SnZn3Se2STe (Cm)

SnZn3Se2STe was derived from CdHg3Se3Te (R3m; itself made from HgSe by substitution) by replacing 33.3% of the Se by S in an ordered pattern, then replacing Hg by Zn, then replacing Cd by Sn.

How was it computed?
Structure relaxed by HSE06 in our DFT code. Relaxed separately: r2SCAN (our DFT code) and the machine-learned potential PET-MAD-S 1.6.

Computing times, on virtual CPUs of a shared AMD EPYC server
Method | k-points | One run
HSE06 (our DFT code) | 3×3×3 | 89 s on 1 CPU
r2SCAN (our DFT code) | 5×5×5 | 1.9 min on 1 CPU
SCAN (VASP) | 5×5×5 | not given
mTASK (VASP) | 5×5×5 | not given
TPSSh (VASP) | 3×3×3 | not given
PET-MAD-S 1.6 | n/a | under 1 s on 1 CPU
One run is the wall time to compute the 8-atom cell from scratch, at fixed geometry with those k-points, plus any analysis of its bands, orbitals and charges, which differs between methods. Semilocal runs correct the energies, forces and stresses of HSE06 (our DFT code) for a coarse k-mesh, and a single run's time leaves them out.

Spin-orbit coupling is left out of the properties listed below, though the crystal holds Te. The formation energy's elemental references include the S8 molecule. The HSE06 k-mesh is coarse, which can put its gap about 0.05 eV off.

Where are the atoms?
The crystal is monoclinic (Cm). Its primitive cell in fractional coordinates:
a, b, c = 5.857, 5.857, 6.068 Å; α, β, γ = 95.47°, 95.47°, 92.39°
S 0.2616 0.2616 0.6912
Se 0.2451 0.6947 0.2562
Se 0.6947 0.2451 0.2562
Sn 0.0721 0.0721 0.0571
Te 0.7566 0.7566 0.7607
Zn 0.4858 0.4858 0.9853
Zn 0.0002 0.4837 0.4966
Zn 0.4837 0.0002 0.4966

What does the calculation predict?
Property | HSE06 | r2SCAN | PET-MAD-S 1.6
Band gap (eV) | 1.52 | 1.13 | n/a
Formation energy (eV/atom) | −0.598 | −0.585 | −0.602
Volume per atom (Å³) | 25.75 | 25.42 | 25.42
Bulk modulus (GPa) | n/a | n/a | 45
Harmonic-mean electron mass (m_e) | n/a | 0.273 | n/a
Shear modulus (GPa) | n/a | n/a | 14

In HSE06 the gap is indirect. mTASK in the program VASP disagrees on the band gap, giving 1.95 eV. PBEsol+D3 in the program GPAW disagrees on the band gap, giving 0.73 eV.

What is known of its stability?
At 0 K, HSE06 finds no imaginary vibration at the zone centre.